Relaxed structures: Cs6Cr2O5

A uniaxial stress strained Cs6Cr2O5 along [100]. Positive strain is tensile. Indices refer to the conventional cell of the ordered crystal (Cm). The atoms and the rest of the lattice relaxed, so that the only stress is the imposed one.

Cs6Cr2O5 (Cm), -0.5% uniaxial strain along [100], spin-polarized, relaxed in PBE (VASP):
{"group": "Cm", "cell": {"a": 7.662, "b": 12.287, "c": 7.594, "beta": 100.25}, "sites": [["Cr", "2a", 0.0283, 0.5, 0.4921], ["Cr", "2a", 0.1748, 0, 0.141], ["Cs", "2a", 0.0075, 0, 0.6205], ["Cs", "2a", 0.2209, 0.5, 0.9727], ["Cs", "4b", 0.3543, 0.2589, 0.3049], ["Cs", "4b", 0.3622, 0.2077, 0.8081], ["O", "2a", 0.2942, 0, 0.3757], ["O", "4b", 0.0873, 0.1238, 0.0375], ["O", "4b", 0.1351, 0.3766, 0.5757]]}

Cs6Cr2O5 (Cm), +0.5% uniaxial strain along [100], spin-polarized, relaxed in PBE (VASP):
{"group": "Cm", "cell": {"a": 7.743, "b": 12.268, "c": 7.571, "beta": 100.7}, "sites": [["Cr", "2a", 0.0289, 0.5, 0.4916], ["Cr", "2a", 0.1741, 0, 0.1413], ["Cs", "2a", 0.007, 0, 0.6212], ["Cs", "2a", 0.223, 0.5, 0.9715], ["Cs", "4b", 0.3524, 0.2586, 0.305], ["Cs", "4b", 0.363, 0.2069, 0.8084], ["O", "2a", 0.2955, 0, 0.3766], ["O", "4b", 0.0869, 0.1238, 0.0366], ["O", "4b", 0.1352, 0.3764, 0.5762]]}

Cs6Cr2O5 (Cm), +1% uniaxial strain along [100], spin-polarized, relaxed in PBE (VASP):
{"group": "Cm", "cell": {"a": 7.784, "b": 12.258, "c": 7.561, "beta": 100.92}, "sites": [["Cr", "2a", 0.0293, 0.5, 0.4914], ["Cr", "2a", 0.1738, 0, 0.1413], ["Cs", "2a", 0.0068, 0, 0.6219], ["Cs", "2a", 0.2241, 0.5, 0.971], ["Cs", "4b", 0.3511, 0.2584, 0.305], ["Cs", "4b", 0.3635, 0.2065, 0.8085], ["O", "2a", 0.2964, 0, 0.377], ["O", "4b", 0.0868, 0.1238, 0.036], ["O", "4b", 0.1353, 0.3764, 0.5766]]}

Cs6Cr2O5 (Cm), +1% uniaxial strain along [100], other dimensions held, spin-polarized, relaxed in PBE (VASP):
{"group": "Cm", "cell": {"a": 7.799, "b": 12.272, "c": 7.581, "beta": 100.69}, "sites": [["Cr", "2a", 0.0292, 0.5, 0.4914], ["Cr", "2a", 0.1741, 0, 0.1414], ["Cs", "2a", 0.0065, 0, 0.62], ["Cs", "2a", 0.2253, 0.5, 0.9704], ["Cs", "4b", 0.3503, 0.2579, 0.3053], ["Cs", "4b", 0.3635, 0.2064, 0.809], ["O", "2a", 0.2973, 0, 0.3758], ["O", "4b", 0.0872, 0.1237, 0.037], ["O", "4b", 0.1346, 0.3766, 0.5766]]}
